Relaxed structures: InGa3AlP5

Films of InGa3AlP5 with (100) faces were cut to different thicknesses. Each has the bulk's composition, and bare surfaces. Indices refer to the conventional cell of the ordered crystal (Imm2). On the tetragonal axes of the simpler crystal in which Al and Ga aren't told apart, (100) is of the type {100}. The in-plane lattice was held at the bulk's, and all atoms relaxed.

InGa3AlP5 (Imm2), relaxed in PBEsol:
{"group": "Imm2", "cell": {"a": 3.909, "b": 3.909, "c": 27.715}, "sites": [["Al", "2a", 0, 0, 0.0016], ["Ga", "2a", 0, 0, 0.1953], ["Ga", "2a", 0, 0, 0.4045], ["Ga", "2a", 0, 0, 0.5987], ["In", "2a", 0, 0, 0.7999], ["P", "2b", 0, 0.5, 0.0501], ["P", "2b", 0, 0.5, 0.2431], ["P", "2b", 0, 0.5, 0.4531], ["P", "2b", 0, 0.5, 0.647], ["P", "2b", 0, 0.5, 0.8566]]}

The (100) surface of InGa3AlP5 (Imm2), 3.9 Å film, relaxed in PBEsol:
20
Lattice="27.7153 0 0 0 3.9093 0 0 0 14.9545" pbc="T T F"
P 14.996 0 5.619
P 9.602 0 5.867
P 20.601 0 6.32
Al 14.118 1.955 6.554
P 3.672 0 6.845
P 26.265 0 6.879
In 8.565 1.955 6.968
Ga 19.547 1.955 7.039
Ga 16.7 0 7.136
Ga 11.44 0 7.231
Ga 25.297 1.955 7.723
Ga 2.842 1.955 7.818
Ga 5.69 0 7.916
In 22.422 0 7.986
P 12.407 1.955 8.076
P 17.53 1.955 8.11
Al 0.261 0 8.4
P 6.743 1.955 8.635
P 23.46 1.955 9.088
P 1.138 1.955 9.335

The (100) surface of InGa3AlP5 (Imm2), 5.9 Å film, relaxed in PBEsol:
30
Lattice="27.7153 0 0 0 3.9093 0 0 0 16.909" pbc="T T F"
P 20.578 0 6.204
P 4.112 0 6.324
P 9.955 0 6.272
P 15.25 0 6.316
P 26.395 0 6.336
In 8.531 1.955 6.783
Ga 19.459 1.955 6.839
Ga 2.958 1.955 6.877
Al 14.106 1.955 6.865
Ga 25.248 1.955 6.898
Ga 5.227 0 8.455
Ga 10.967 0 8.455
Ga 16.355 0 8.455
In 21.862 0 8.455
Al 27.531 0 8.455
P 1.2 1.955 8.455
P 6.607 1.955 8.455
P 12.359 1.955 8.455
P 17.742 1.955 8.455
P 23.481 1.955 8.455
Ga 2.958 1.955 10.032
Al 14.106 1.955 10.044
Ga 25.248 1.955 10.011
In 8.531 1.955 10.126
Ga 19.459 1.955 10.07
P 4.112 0 10.585
P 9.955 0 10.637
P 15.25 0 10.593
P 26.395 0 10.573
P 20.578 0 10.705

The (100) surface of InGa3AlP5 (Imm2), 5.9 Å film, relaxed in r2SCAN:
30
Lattice="27.8165 0 0 0 3.9182 0 0 0 16.909" pbc="T T F"
P 20.637 0 6.21
P 4.117 0 6.331
P 9.988 0 6.279
P 15.288 0 6.327
P 26.485 0 6.35
In 8.561 1.959 6.764
Al 14.151 1.959 6.846
Ga 19.52 1.959 6.824
Ga 2.965 1.959 6.862
Ga 25.337 1.959 6.883
Ga 5.263 0 8.455
Ga 11.032 0 8.455
Ga 16.429 0 8.455
In 21.957 0 8.455
Al 27.654 0 8.455
P 1.217 1.959 8.455
P 6.641 1.959 8.455
P 12.423 1.959 8.455
P 17.815 1.959 8.455
P 23.58 1.959 8.455
Ga 2.965 1.959 10.047
Ga 25.337 1.959 10.026
In 8.561 1.959 10.145
Al 14.151 1.959 10.063
Ga 19.52 1.959 10.085
P 4.117 0 10.578
P 9.988 0 10.631
P 15.288 0 10.582
P 26.485 0 10.559
P 20.637 0 10.699

The (100) surface of InGa3AlP5 (Imm2), 7.8 Å film, relaxed in PBEsol:
40
Lattice="27.7153 0 0 0 3.9093 0 0 0 18.8635" pbc="T T F"
P 20.539 0 6.192
P 4.087 0 6.269
P 9.998 0 6.258
P 26.37 0 6.3
P 15.284 0 6.381
Ga 2.988 1.955 6.929
In 8.627 1.955 6.905
Al 14.191 1.955 7.039
Ga 19.494 1.955 6.952
Ga 25.291 1.955 6.986
Ga 5.311 0 8.291
In 21.977 0 8.295
Al 27.61 0 8.31
Ga 11.068 0 8.358
Ga 16.479 0 8.417
P 6.651 1.955 8.428
P 1.245 1.955 8.461
P 23.554 1.955 8.52
P 12.418 1.955 8.553
P 17.828 1.955 8.576
P 3.971 0 10.288
P 9.696 0 10.343
P 26.276 0 10.31
P 15.103 0 10.402
P 20.509 0 10.435
Ga 2.621 1.955 10.446
Ga 24.926 1.955 10.505
In 8.119 1.955 10.569
Al 13.752 1.955 10.553
Ga 19.169 1.955 10.573
Al 0.333 0 11.824
Ga 5.637 0 11.912
Ga 11.434 0 11.878
Ga 16.846 0 11.935
In 22.485 0 11.959
P 1.426 1.955 12.483
P 12.512 1.955 12.563
P 17.945 1.955 12.594
P 23.856 1.955 12.606
P 6.682 1.955 12.672

The (100) surface of InGa3AlP5 (Imm2), 7.8 Å film, relaxed in r2SCAN:
40
Lattice="27.8165 0 0 0 3.9182 0 0 0 18.8635" pbc="T T F"
P 20.595 0 6.198
P 4.098 0 6.268
P 10.042 0 6.265
P 26.457 0 6.308
P 15.326 0 6.4
Ga 2.995 1.959 6.9
In 8.659 1.959 6.876
Ga 19.548 1.959 6.937
Al 14.23 1.959 7.014
Ga 25.373 1.959 6.961
Ga 5.34 0 8.283
In 22.062 0 8.29
Al 27.722 0 8.302
Ga 11.123 0 8.363
Ga 16.542 0 8.428
P 1.257 1.959 8.439
P 6.683 1.959 8.414
P 23.647 1.959 8.509
P 12.48 1.959 8.551
P 17.896 1.959 8.577
P 3.988 0 10.287
P 26.388 0 10.312
P 9.738 0 10.354
P 15.165 0 10.425
P 20.591 0 10.449
Ga 2.634 1.959 10.436
Ga 25.031 1.959 10.501
In 8.153 1.959 10.573
Al 13.814 1.959 10.561
Ga 19.248 1.959 10.581
Al 0.322 0 11.85
Ga 5.64 0 11.927
Ga 11.464 0 11.903
Ga 16.903 0 11.964
In 22.567 0 11.987
P 1.418 1.959 12.464
P 12.549 1.959 12.556
P 18.006 1.959 12.595
P 23.951 1.959 12.599
P 6.686 1.959 12.666
